Relaxed structures: PbCdSn2Se4

In PbCdSn2Se4, every Pb atom was replaced by Ba or Hg. Each began in the structure of PbCdSn2Se4, and the atoms and the lattice relaxed within its symmetry.

BaCdSn2Se4 (C2/m), unstable to distortion according to a learned potential, relaxed in PBEsol:
{"group": "C2/m", "cell": {"a": 13.731, "b": 4.28, "c": 7.716, "beta": 102.02}, "sites": [["Ba", "2d", 0, 0.5, 0.5], ["Cd", "2a", 0, 0, 0], ["Se", "4i", 0.1194, 0.5, 0.9067], ["Se", "4i", 0.129, 0, 0.3363], ["Sn", "4i", 0.2488, 0.5, 0.2336]]}

HgCdSn2Se4 (C2/m), unstable to distortion according to a learned potential, relaxed in PBEsol:
{"group": "C2/m", "cell": {"a": 13.365, "b": 4.113, "c": 7.191, "beta": 99.86}, "sites": [["Cd", "2a", 0, 0, 0], ["Hg", "2d", 0, 0.5, 0.5], ["Se", "4i", 0.1181, 0, 0.3656], ["Se", "4i", 0.1216, 0.5, 0.8841], ["Sn", "4i", 0.2486, 0.5, 0.2487]]}

HgCdSn2Se4 (C2/m), unstable to distortion according to a learned potential, relaxed in r2SCAN+rVV10:
{"group": "C2/m", "cell": {"a": 13.476, "b": 4.134, "c": 7.241, "beta": 99.22}, "sites": [["Cd", "2a", 0, 0, 0], ["Hg", "2d", 0, 0.5, 0.5], ["Se", "4i", 0.1148, 0, 0.3629], ["Se", "4i", 0.1244, 0.5, 0.8886], ["Sn", "4i", 0.247, 0.5, 0.2464]]}

BaCdSn2Se4 (C2/m), held on the lattice of PbCdSn2Se4, relaxed in r2SCAN:
{"group": "C2/m", "cell": {"a": 13.949, "b": 4.247, "c": 7.412, "beta": 100.55}, "sites": [["Ba", "2d", 0, 0.5, 0.5], ["Cd", "2a", 0, 0, 0], ["Se", "4i", 0.1196, 0.5, 0.9058], ["Se", "4i", 0.1307, 0, 0.3406], ["Sn", "4i", 0.2492, 0.5, 0.2371]]}

BaCdSn2Se4 (C2/m), held on the lattice of PbCdSn2Se4, relaxed in PBEsol:
{"group": "C2/m", "cell": {"a": 13.759, "b": 4.198, "c": 7.297, "beta": 100.1}, "sites": [["Ba", "2d", 0, 0.5, 0.5], ["Cd", "2a", 0, 0, 0], ["Se", "4i", 0.1181, 0.5, 0.9059], ["Se", "4i", 0.134, 0, 0.3472], ["Sn", "4i", 0.2453, 0, 0.7584]]}
